Relaxed structures: CuZn8

In CuZn8, one Zn atom in 24 (next to 2 Cu and 10 Zn) was replaced by Mg, Ga or In. All runs used one cell of 27 atoms, in which the atoms and the lattice relaxed.

CuZn8 (I4/mmm), relaxed in PBEsol:
{"group": "I4/mmm", "cell": {"a": 8.031, "c": 3.795}, "sites": [["Cu", "2a", 0, 0, 0], ["Zn", "8h", 0.1639, 0.1639, 0.5], ["Zn", "8i", 0, 0.3307, 0]]}

CuZn8 (I4/mmm), relaxed in HSE06:
{"group": "I4/mmm", "cell": {"a": 8.229, "c": 3.871}, "sites": [["Cu", "2a", 0, 0, 0], ["Zn", "8h", 0.1639, 0.1639, 0.5], ["Zn", "8i", 0, 0.3307, 0]]}

Mg substituting for Zn (next to 2 Cu and 10 Zn) in CuZn8 (I4/mmm), 1 in 24, relaxed in r2SCAN:
{"group": "Fmm2", "cell": {"a": 11.467, "b": 11.481, "c": 11.443}, "sites": [["Cu", "4a", 0, 0, 0.9998], ["Cu", "8d", 0.1695, 0, 0.4975], ["Mg", "4a", 0, 0, 0.6625], ["Zn", "4a", 0, 0, 0.3391], ["Zn", "8c", 0, 0.1647, 0.1658], ["Zn", "8c", 0, 0.1672, 0.8362], ["Zn", "8c", 0, 0.1685, 0.4977], ["Zn", "8d", 0.1679, 0, 0.164], ["Zn", "8d", 0.168, 0, 0.8372], ["Zn", "16e", 0.1669, 0.1653, 0.3353], ["Zn", "16e", 0.1671, 0.1633, 0.9998], ["Zn", "16e", 0.1687, 0.1685, 0.6654]]}

Mg substituting for Zn (next to 2 Cu and 10 Zn) in CuZn8 (I4/mmm), 1 in 24, relaxed in PBEsol:
{"group": "Fmm2", "cell": {"a": 11.402, "b": 11.448, "c": 11.411}, "sites": [["Cu", "4a", 0, 0, 0], ["Cu", "8d", 0.1693, 0, 0.5026], ["Mg", "4a", 0, 0, 0.3373], ["Zn", "4a", 0, 0, 0.6611], ["Zn", "8c", 0, 0.1647, 0.8342], ["Zn", "8c", 0, 0.1672, 0.1637], ["Zn", "8c", 0, 0.1682, 0.5023], ["Zn", "8d", 0.1679, 0, 0.8362], ["Zn", "8d", 0.168, 0, 0.1625], ["Zn", "16e", 0.1669, 0.1653, 0.6648], ["Zn", "16e", 0.1671, 0.1633, 0.0001], ["Zn", "16e", 0.1688, 0.1684, 0.3346]]}

Mg substituting for Zn (next to 2 Cu and 10 Zn) in CuZn8 (I4/mmm), 1 in 24, relaxed in HSE06:
{"group": "Fmm2", "cell": {"a": 11.686, "b": 11.713, "c": 11.636}, "sites": [["Cu", "4a", 0, 0, 0.0002], ["Cu", "8d", 0.1695, 0, 0.4976], ["Mg", "4a", 0, 0, 0.6619], ["Zn", "4a", 0, 0, 0.3395], ["Zn", "8c", 0, 0.1645, 0.1659], ["Zn", "8c", 0, 0.1668, 0.8359], ["Zn", "8c", 0, 0.1689, 0.4977], ["Zn", "8d", 0.1677, 0, 0.164], ["Zn", "8d", 0.1678, 0, 0.837], ["Zn", "16e", 0.1669, 0.1654, 0.3354], ["Zn", "16e", 0.1671, 0.1634, 0.9998], ["Zn", "16e", 0.1686, 0.1683, 0.6655]]}

Ga substituting for Zn (next to 2 Cu and 10 Zn) in CuZn8 (I4/mmm), 1 in 24, relaxed in r2SCAN:
{"group": "Fmm2", "cell": {"a": 11.381, "b": 11.464, "c": 11.482}, "sites": [["Cu", "4a", 0, 0, 0.0001], ["Cu", "8d", 0.1663, 0, 0.5001], ["Ga", "4a", 0, 0, 0.6618], ["Zn", "4a", 0, 0, 0.336], ["Zn", "8c", 0, 0.1654, 0.8351], ["Zn", "8c", 0, 0.1655, 0.1656], ["Zn", "8c", 0, 0.1662, 0.4981], ["Zn", "8d", 0.1664, 0, 0.164], ["Zn", "8d", 0.168, 0, 0.8378], ["Zn", "16e", 0.1665, 0.1651, 0.3344], ["Zn", "16e", 0.1666, 0.1632, 0.0003], ["Zn", "16e", 0.1676, 0.1665, 0.6655]]}

Ga substituting for Zn (next to 2 Cu and 10 Zn) in CuZn8 (I4/mmm), 1 in 24, relaxed in PBEsol:
{"group": "Fmm2", "cell": {"a": 11.323, "b": 11.425, "c": 11.453}, "sites": [["Cu", "4a", 0, 0, 0.9999], ["Cu", "8d", 0.1663, 0, 0.5001], ["Ga", "4a", 0, 0, 0.6617], ["Zn", "4a", 0, 0, 0.3363], ["Zn", "8c", 0, 0.1654, 0.1655], ["Zn", "8c", 0, 0.1655, 0.8352], ["Zn", "8c", 0, 0.1663, 0.498], ["Zn", "8d", 0.1664, 0, 0.1639], ["Zn", "8d", 0.1681, 0, 0.8379], ["Zn", "16e", 0.1665, 0.165, 0.3344], ["Zn", "16e", 0.1667, 0.1632, 0.0003], ["Zn", "16e", 0.1677, 0.1666, 0.6655]]}

Ga substituting for Zn (next to 2 Cu and 10 Zn) in CuZn8 (I4/mmm), 1 in 24, relaxed in HSE06:
{"group": "Fmm2", "cell": {"a": 11.481, "b": 11.726, "c": 11.788}, "sites": [["Cu", "4a", 0, 0, 0.9998], ["Cu", "8d", 0.1663, 0, 0.5], ["Ga", "4a", 0, 0, 0.6617], ["Zn", "4a", 0, 0, 0.3367], ["Zn", "8c", 0, 0.1654, 0.8351], ["Zn", "8c", 0, 0.1656, 0.1657], ["Zn", "8c", 0, 0.1657, 0.4983], ["Zn", "8d", 0.166, 0, 0.1637], ["Zn", "8d", 0.1679, 0, 0.8379], ["Zn", "16e", 0.1665, 0.1652, 0.3344], ["Zn", "16e", 0.1665, 0.1629, 0.0003], ["Zn", "16e", 0.1676, 0.1663, 0.6654]]}

In substituting for Zn (next to 2 Cu and 10 Zn) in CuZn8 (I4/mmm), 1 in 24, relaxed in r2SCAN:
{"group": "Fmm2", "cell": {"a": 11.468, "b": 11.578, "c": 11.534}, "sites": [["Cu", "4a", 0, 0, 0.9996], ["Cu", "8d", 0.17, 0, 0.5037], ["In", "4a", 0, 0, 0.337], ["Zn", "4a", 0, 0, 0.6637], ["Zn", "8c", 0, 0.165, 0.8345], ["Zn", "8c", 0, 0.1685, 0.1618], ["Zn", "8c", 0, 0.1697, 0.5048], ["Zn", "8d", 0.1666, 0, 0.8363], ["Zn", "8d", 0.1705, 0, 0.1593], ["Zn", "16e", 0.1667, 0.1651, 0.6655], ["Zn", "16e", 0.1667, 0.1632, 0.9998], ["Zn", "16e", 0.1706, 0.1702, 0.3345]]}

In substituting for Zn (next to 2 Cu and 10 Zn) in CuZn8 (I4/mmm), 1 in 24, relaxed in PBEsol:
{"group": "Fmm2", "cell": {"a": 11.405, "b": 11.539, "c": 11.498}, "sites": [["Cu", "4a", 0, 0, 0.9997], ["Cu", "8d", 0.1698, 0, 0.5036], ["In", "4a", 0, 0, 0.3369], ["Zn", "4a", 0, 0, 0.6634], ["Zn", "8c", 0, 0.1646, 0.8345], ["Zn", "8c", 0, 0.1685, 0.1617], ["Zn", "8c", 0, 0.1696, 0.5047], ["Zn", "8d", 0.1668, 0, 0.8364], ["Zn", "8d", 0.1703, 0, 0.1592], ["Zn", "16e", 0.1667, 0.165, 0.6655], ["Zn", "16e", 0.1667, 0.1631, 0.9998], ["Zn", "16e", 0.1705, 0.1702, 0.3346]]}

In substituting for Zn (next to 2 Cu and 10 Zn) in CuZn8 (I4/mmm), 1 in 24, relaxed in HSE06:
{"group": "Fmm2", "cell": {"a": 11.532, "b": 11.885, "c": 11.83}, "sites": [["Cu", "4a", 0, 0, 0.9993], ["Cu", "8d", 0.1695, 0, 0.5039], ["In", "4a", 0, 0, 0.3373], ["Zn", "4a", 0, 0, 0.6633], ["Zn", "8c", 0, 0.1644, 0.8345], ["Zn", "8c", 0, 0.1682, 0.162], ["Zn", "8c", 0, 0.169, 0.5044], ["Zn", "8d", 0.1673, 0, 0.8367], ["Zn", "8d", 0.1701, 0, 0.1587], ["Zn", "16e", 0.1667, 0.1628, 0.9997], ["Zn", "16e", 0.1667, 0.1651, 0.6655], ["Zn", "16e", 0.1701, 0.1703, 0.3346]]}
